C2CuN2Se2 (C2/m)

C2CuN2Se2 was built from C2HgN2Se2 (P21/c) by replacing Hg by Cu.

How was it computed?
Our DFT code relaxed the cell in r2SCAN+D3(BJ), with our DFT code's soft PAW datasets, plane waves to 500 eV, Gaussian smearing of 0.1 eV. A copy was also relaxed with rVV10 (our DFT code).

Computing times, on virtual CPUs of a shared AMD EPYC server
Method | k-points | One run
r2SCAN+D3(BJ) (our DFT code) | 5×8×3 | 61 s on 4 CPUs
r2SCAN+D3(BJ) (VASP) | 5×8×3 | not given
rVV10 (our DFT code) | 5×8×3 | 2.1 min on 1 CPU
r2SCAN+D3(BJ)-ATM (our DFT code) | 5×8×3 | 67 s on 4 CPUs
HSE06+D3(BJ) (our DFT code) | 5×8×3 | 79 s on 12 CPUs
PBEsol+DMFT (w2dynamics) | 10×6×10 | not given
One run is the wall time to compute the 14-atom cell from scratch, at fixed geometry with those k-points, plus any analysis of its bands, orbitals and charges, which differs between methods. DMFT's k-points and times are for primitive cells, which can have fewer atoms, and one run covers its bands and all the iterations of its loop.

An atom moved by 0.9 Å as the cell relaxed, so its bonds may not be those that it was built with. The cell's proportions changed by 26% as it relaxed. A machine-learned potential finds that this structure, once disturbed, distorts and gains at least 53 meV per atom. r2SCAN+D3(BJ) tends to overstate a metal's moments. The formation energy's elemental references include diamond-cubic C. The density of states is a broadened average over interpolated bands, and can be 20% or more from the value at the Fermi level itself. The spins were started parallel, and another order may lie lower.

Where are the atoms?
Monoclinic, C2/m (No. 12), with a = 12.139 Å, b = 3.540 Å, c = 5.795 Å, β = 95.8°
C 4i (0.3725, 0, 0.562)
N 4i (0.3713, 0, 0.361)
Se 4i (0.6331, 0, 0.124)
Cu 2a (0, 0, 0)

What does the calculation predict?
Property | r2SCAN+D3(BJ) | rVV10
Formation energy (eV/atom) | 0.437 | 0.392
Spin moment per atom (μB) | 0.11 | 0.05
Volume per atom (Å³) | 17.69 | 18.19
Density of states within 0.4 eV of E_F (states/eV per atom) | 0.21 | 0.29

It has no band gap in r2SCAN+D3(BJ), and the states at the Fermi level are mainly Se p and Cu d. Dynamical mean-field theory (PBEsol+DMFT in w2dynamics; U = 9.4 eV and J = 0.98 eV on Cu d; a static U of 6 eV on N p and 3 eV on Se p) describes the paramagnet at 600 K. Such results depend on U and J, and some true Mott insulators stay metals. The paramagnet is a Fermi liquid. It has a mass enhancement of 1.0 and no large unscreened d moment.

What is known of its stability?
In r2SCAN+D3(BJ) it is unstable against its elements.